Sc3Hf2ZrRu3Ir3 (Imm2)

Sc3Hf2ZrRu3Ir3 was derived from ScZrRuIr (F-43m) by replacing 66.7% of the Zr by Hf in an ordered pattern.

How was it computed?
The geometry is from r2SCAN (500 eV cutoff) under symmetry constraints. Values from the hybrid HSE06, PBEsol and the machine-learned potential PET-OMat-S follow a separate relaxation.

Computing times, on virtual CPUs of a shared AMD EPYC server
Method | k-points | One run
r2SCAN | 7×7×7 | 3.5 min on 1 CPU
PBEsol | 7×7×7 | 1.9 min on 1 CPU
HSE06 | 7×7×7 | 76 s on 16 CPUs
PET-OMat-S | n/a | under 1 s on 1 CPU
One run is the wall time to compute the 12-atom cell from scratch, at fixed geometry with those k-points, plus any analysis of its bands, orbitals and charges, which differs between methods.

HSE06 tends to make a metal's bands too wide and its moments too large, so a GGA is often nearer to measurement. The density of states is a broadened average over interpolated bands, and can be 20% or more from the value at the Fermi level itself.

Where are the atoms?
The crystal is orthorhombic (Imm2). Its primitive cell in POSCAR format:
Sc3Hf2ZrRu3Ir3
1.0
3.2307 0 -3.2307
0 6.4495 0
3.228 -3.2248 6.4587
Sc Hf Zr Ru Ir
3 2 1 3 3
Direct
0 0.0003 0
0.3328 0.3326 0.6656
0.6672 0.6671 0.3344
0.3334 0.8333 0.6668
0.6666 0.1665 0.3332
0 0.5002 0
0.5 0.249 0
0.833 0.5833 0.6659
0.167 0.9174 0.3341
0.1673 0.4165 0.3346
0.5 0.7518 0
0.8327 0.0819 0.6654

What is known of its stability?
At 0 K, PBEsol finds no imaginary vibration at the zone centre.

What does the calculation predict?
Property | r2SCAN | HSE06 | PBEsol | PET-OMat-S
Formation energy (eV/atom) | −0.980 | −1.112 | −0.863 | −0.885
Volume per atom (Å³) | 16.82 | 16.75 | 16.45 | 17.04
Bulk modulus (GPa) | 192 | n/a | 197 | 177
Density of states within 0.4 eV of E_F (states/eV per atom) | 0.28 | 0.17 | 0.33 | n/a
Shear modulus (GPa) | 95 | n/a | 91 | 85
Debye temperature from elasticity (K) | 364 | n/a | 356 | 346

It has no band gap in r2SCAN. It has none in HSE06 either.